Relaxed structures: Cd2Hg3S3Se2

In Cd2Hg3S3Se2, every Hg atom was replaced by Be, Mg or Pb. Each began in the structure of Cd2Hg3S3Se2, and the atoms and the lattice relaxed within its symmetry.

Cd2Hg3S3Se2 (Imm2), relaxed in r2SCAN (VASP):
{"group": "Imm2", "cell": {"a": 4.263, "b": 4.266, "c": 29.954}, "sites": [["Cd", "2a", 0, 0, 0.0021], ["Cd", "2a", 0, 0, 0.2039], ["Hg", "2a", 0, 0, 0.3964], ["Hg", "2a", 0, 0, 0.5981], ["Hg", "2a", 0, 0, 0.7996], ["S", "2b", 0, 0.5, 0.3479], ["S", "2b", 0, 0.5, 0.5494], ["S", "2b", 0, 0.5, 0.7511], ["Se", "2b", 0, 0.5, 0.1516], ["Se", "2b", 0, 0.5, 0.9499]]}

Cd2Hg3S3Se2 (Imm2), relaxed in PBEsol (VASP):
{"group": "Imm2", "cell": {"a": 4.227, "b": 4.231, "c": 29.73}, "sites": [["Cd", "2a", 0, 0, 0.0022], ["Cd", "2a", 0, 0, 0.2039], ["Hg", "2a", 0, 0, 0.3963], ["Hg", "2a", 0, 0, 0.598], ["Hg", "2a", 0, 0, 0.7996], ["S", "2b", 0, 0.5, 0.348], ["S", "2b", 0, 0.5, 0.5495], ["S", "2b", 0, 0.5, 0.7512], ["Se", "2b", 0, 0.5, 0.1515], ["Se", "2b", 0, 0.5, 0.9498]]}

Cd2Be3S3Se2 (Imm2), relaxed in PBEsol (VASP):
{"group": "Imm2", "cell": {"a": 3.676, "b": 3.735, "c": 27.77}, "sites": [["Be", "2b", 0, 0.5, 0.1926], ["Be", "2b", 0, 0.5, 0.4018], ["Be", "2b", 0, 0.5, 0.6113], ["Cd", "2b", 0, 0.5, 0.0016], ["Cd", "2b", 0, 0.5, 0.7919], ["S", "2a", 0, 0, 0.1522], ["S", "2a", 0, 0, 0.7321], ["S", "2a", 0, 0, 0.9416], ["Se", "2a", 0, 0, 0.3576], ["Se", "2a", 0, 0, 0.5673]]}

Cd2Mg3S3Se2 (Imm2), relaxed in PBEsol (VASP):
{"group": "Imm2", "cell": {"a": 4.139, "b": 4.144, "c": 28.855}, "sites": [["Cd", "2b", 0, 0.5, 0.7948], ["Cd", "2b", 0, 0.5, 0.9988], ["Mg", "2b", 0, 0.5, 0.1987], ["Mg", "2b", 0, 0.5, 0.4021], ["Mg", "2b", 0, 0.5, 0.6061], ["S", "2a", 0, 0, 0.1524], ["S", "2a", 0, 0, 0.7442], ["S", "2a", 0, 0, 0.9481], ["Se", "2a", 0, 0, 0.3504], ["Se", "2a", 0, 0, 0.5544]]}

Cd2Pb3S3Se2 (Imm2), unstable to distortion according to a learned potential, relaxed in r2SCAN (VASP):
{"group": "Imm2", "cell": {"a": 4.349, "b": 4.594, "c": 32.815}, "sites": [["Cd", "2a", 0, 0, 0.004], ["Cd", "2a", 0, 0, 0.2002], ["Pb", "2a", 0, 0, 0.401], ["Pb", "2a", 0, 0, 0.5972], ["Pb", "2a", 0, 0, 0.7936], ["S", "2b", 0, 0.5, 0.3488], ["S", "2b", 0, 0.5, 0.5455], ["S", "2b", 0, 0.5, 0.7418], ["Se", "2b", 0, 0.5, 0.1571], ["Se", "2b", 0, 0.5, 0.9608]]}

Cd2Pb3S3Se2 (Imm2), unstable to distortion according to a learned potential, relaxed in PBEsol (VASP):
{"group": "Imm2", "cell": {"a": 4.311, "b": 4.552, "c": 32.546}, "sites": [["Cd", "2b", 0, 0.5, 0.004], ["Cd", "2b", 0, 0.5, 0.2003], ["Pb", "2b", 0, 0.5, 0.4008], ["Pb", "2b", 0, 0.5, 0.5971], ["Pb", "2b", 0, 0.5, 0.7935], ["S", "2a", 0, 0, 0.3489], ["S", "2a", 0, 0, 0.5455], ["S", "2a", 0, 0, 0.7418], ["Se", "2a", 0, 0, 0.1572], ["Se", "2a", 0, 0, 0.9608]]}

Cd2Pb3S3Se2 (Imm2), held on the lattice of Cd2Hg3S3Se2, relaxed in r2SCAN (VASP):
{"group": "Imm2", "cell": {"a": 4.263, "b": 4.266, "c": 29.953}, "sites": [["Cd", "2a", 0, 0, 0.0055], ["Cd", "2a", 0, 0, 0.2016], ["Pb", "2a", 0, 0, 0.4016], ["Pb", "2a", 0, 0, 0.5978], ["Pb", "2a", 0, 0, 0.7939], ["S", "2b", 0, 0.5, 0.3478], ["S", "2b", 0, 0.5, 0.544], ["S", "2b", 0, 0.5, 0.7401], ["Se", "2b", 0, 0.5, 0.1569], ["Se", "2b", 0, 0.5, 0.9608]]}

Cd2Pb3S3Se2 (Imm2), held on the lattice of Cd2Hg3S3Se2, relaxed in PBEsol (VASP):
{"group": "Imm2", "cell": {"a": 4.227, "b": 4.231, "c": 29.73}, "sites": [["Cd", "2a", 0, 0, 0.0056], ["Cd", "2a", 0, 0, 0.2017], ["Pb", "2a", 0, 0, 0.4015], ["Pb", "2a", 0, 0, 0.5977], ["Pb", "2a", 0, 0, 0.7939], ["S", "2b", 0, 0.5, 0.3478], ["S", "2b", 0, 0.5, 0.544], ["S", "2b", 0, 0.5, 0.7401], ["Se", "2b", 0, 0.5, 0.1569], ["Se", "2b", 0, 0.5, 0.9608]]}
